Relaxed structures: TiSn4S10

Sheets with different numbers of layers were taken from layered TiSn4S10, stacked as in the bulk. Each sheet stands free in vacuum, and its atoms and in-plane lattice relaxed.

TiSn4S10 (C2/m), relaxed in LDA (CP2K):
{"group": "C2/m", "cell": {"a": 21.607, "b": 3.578, "c": 8.444, "beta": 107.62}, "sites": [["S", "4i", 0.0115, 0, 0.7219], ["S", "4i", 0.0795, 0.5, 0.0903], ["S", "4i", 0.1124, 0.5, 0.5127], ["S", "4i", 0.185, 0, 0.8927], ["S", "4i", 0.2132, 0, 0.3095], ["Sn", "4i", 0.098, 0.5, 0.8047], ["Sn", "4i", 0.1995, 0, 0.6005], ["Ti", "2a", 0, 0, 0]]}

A sheet of TiSn4S10 (C2/m), 1 layer, relaxed in PBE+D3(BJ) (GPAW):
15
Lattice="15.8033 -0.0026 0 -0.4118 3.5867 0 0 0 15.9736" pbc="T T F"
S 4.105 0.471 6.528
S 10.42 1.196 6.474
S 7.052 2.627 6.502
S 13.418 3.357 6.515
S 0.721 1.9 6.59
Ti 0 0 7.987
Sn 6.222 0.714 8.008
Sn 12.535 1.439 7.954
Sn 2.856 2.145 8.019
Sn 9.169 2.87 7.965
S 14.671 1.684 9.383
S 11.287 3.113 9.446
S 1.974 0.227 9.459
S 8.34 0.957 9.471
S 4.972 2.388 9.5

A sheet of TiSn4S10 (C2/m), 1 layer, relaxed in LDA (CP2K):
15
Lattice="15.6088 -0.0029 0 -0.4068 3.5431 0 0 0 15.9736" pbc="T T F"
S 10.291 1.182 6.49
S 6.962 2.594 6.523
S 13.26 3.317 6.531
S 4.049 0.465 6.554
S 0.705 1.876 6.61
Sn 12.386 1.422 7.948
Ti 0 0 7.987
Sn 6.145 0.705 8.012
Sn 2.816 2.118 8.025
Sn 9.057 2.835 7.961
S 1.942 0.223 9.443
S 14.497 1.664 9.364
S 11.153 3.075 9.419
S 8.24 0.946 9.451
S 4.911 2.359 9.483

A sheet of TiSn4S10 (C2/m), 2 layers, relaxed in PBE+D3(BJ) (GPAW):
30
Lattice="15.8053 -0.0035 0 -0.412 3.5889 0 0 0 21.7023" pbc="T T F"
S 10.433 1.198 6.438
S 7.063 2.629 6.442
S 4.106 0.471 6.461
S 0.691 1.897 6.629
S 13.466 3.364 6.552
Sn 6.226 0.715 7.941
Sn 12.536 1.439 7.928
Sn 2.852 2.146 7.941
Sn 9.172 2.871 7.923
Ti 0.03 0.003 8.113
S 8.332 0.957 9.416
S 14.663 1.683 9.437
S 4.972 2.389 9.423
S 11.279 3.113 9.418
S 2.032 0.233 9.452
S 4.29 0.493 12.25
S 10.436 1.198 12.284
S 0.938 1.926 12.279
S 7.052 2.628 12.266
S 13.383 3.355 12.286
Ti 6.292 0.722 13.589
Sn 0.096 0.011 13.762
Sn 12.544 1.44 13.779
Sn 3.059 2.169 13.762
Sn 9.179 2.872 13.774
S 5.219 2.417 15.073
S 2.216 0.254 15.241
S 8.249 0.947 15.151
S 14.652 1.682 15.26
S 11.283 3.113 15.265

A sheet of TiSn4S10 (C2/m), 2 layers, relaxed in LDA (CP2K):
30
Lattice="15.6404 -0.0043 0 -0.4079 3.5531 0 0 0 21.7023" pbc="T T F"
S 4.053 0.465 6.572
S 10.315 1.184 6.566
S 6.981 2.601 6.563
S 0.66 1.876 6.746
S 13.326 3.33 6.682
Sn 6.149 0.706 8.038
Sn 12.401 1.424 8.029
Sn 2.8 2.121 8.018
Sn 9.066 2.841 8.03
Ti 0.028 0.003 8.226
S 2.001 0.23 9.53
S 8.233 0.945 9.503
S 14.518 1.667 9.528
S 4.901 2.363 9.497
S 11.158 3.081 9.507
S 4.255 0.488 12.172
S 10.33 1.186 12.195
S 0.948 1.909 12.205
S 6.97 2.6 12.174
S 13.256 3.322 12.199
Ti 6.228 0.715 13.476
Sn 0.107 0.012 13.664
Sn 12.422 1.426 13.672
Sn 3.049 2.15 13.684
Sn 9.088 2.843 13.673
S 8.162 0.937 15.021
S 5.188 2.396 14.957
S 2.203 0.253 15.131
S 14.508 1.666 15.14
S 11.174 3.083 15.136
